Co4AlIn2Ge (Pmmm)

Co4AlIn2Ge was modelled from Co4Al3Ge (Pmmm) by replacing 66.7% of the Al by In in an ordered pattern.

Method
Our DFT code relaxed the cell in r2SCAN, with our DFT code's soft PAW datasets, plane waves to 500 eV, Gaussian smearing of 0.1 eV. That geometry also served for PBEsol+SOC (VASP). A copy was also relaxed with PBEsol (our DFT code).

Computing times, on virtual CPUs of a shared AMD EPYC server
Method | k-points | One run
r2SCAN (our DFT code) | 13×9×5 | 3.2 min on 1 CPU
PBEsol (our DFT code) | 13×9×5 | 83 s on 1 CPU
PBEsol+SOC (VASP) | 13×9×5 | not given
PBEsol+DMFT (w2dynamics) | 12×8×4 | not given
One run is the wall time to compute the 8-atom cell from scratch, at fixed geometry with those k-points, plus any analysis of its bands, orbitals and charges, which differs between methods. DMFT's k-points and times are for primitive cells, which can have fewer atoms, and one run covers its bands and all the iterations of its loop.

r2SCAN tends to overstate a metal's moments. The density of states is a broadened average over interpolated bands, and can be 20% or more from the value at the Fermi level itself. Bulk Co4AlIn2Ge was computed with parallel spins. At its relaxed geometry under PBEsol, the lower of two antiparallel starts ends within 15 meV per magnetic atom, so the true order is left open. That test may not hold for r2SCAN, which finds much larger moments.

Properties
Property | r2SCAN | PBEsol | PBEsol+SOC
Formation energy (eV/atom) | 0.047 | −0.064 | n/a
Spin moment per atom (μB) | 0.35 | 0.23 | 0.24
Volume per atom (Å³) | 13.42 | 13.18 | n/a
Bulk modulus (GPa) | n/a | 163 | n/a
Density of states within 0.4 eV of E_F (states/eV per atom) | 0.50 | 0.63 | 0.65

It has no band gap in r2SCAN, and the states at the Fermi level are mainly Co d. Dynamical mean-field theory (PBEsol+DMFT in w2dynamics; U = 7.3 eV and J = 0.88 eV on Co d) describes the paramagnet at 600 K. Such results depend on U and J. The paramagnet is a Fermi liquid. It has a mass enhancement of 1.7 and no large unscreened d moment.

Stability
At 0 K, r2SCAN finds no imaginary vibration at the zone centre. In r2SCAN it is unstable against its elements.

Structure
data_Co4AlIn2Ge
_symmetry_space_group_name_H-M 'Pmmm'
_symmetry_Int_Tables_number 47
_cell_length_a 3.012
_cell_length_b 4.22
_cell_length_c 8.448
_cell_angle_alpha 90
_cell_angle_beta 90
_cell_angle_gamma 90
loop_
_atom_site_label
_atom_site_fract_x
_atom_site_fract_y
_atom_site_fract_z
Al1 0.5 0.5 0
In1 0.5 0 0.2451
Co1 0 0 0
Co2 0 0 0.5
Co3 0 0.5 0.2666
Ge1 0.5 0.5 0.5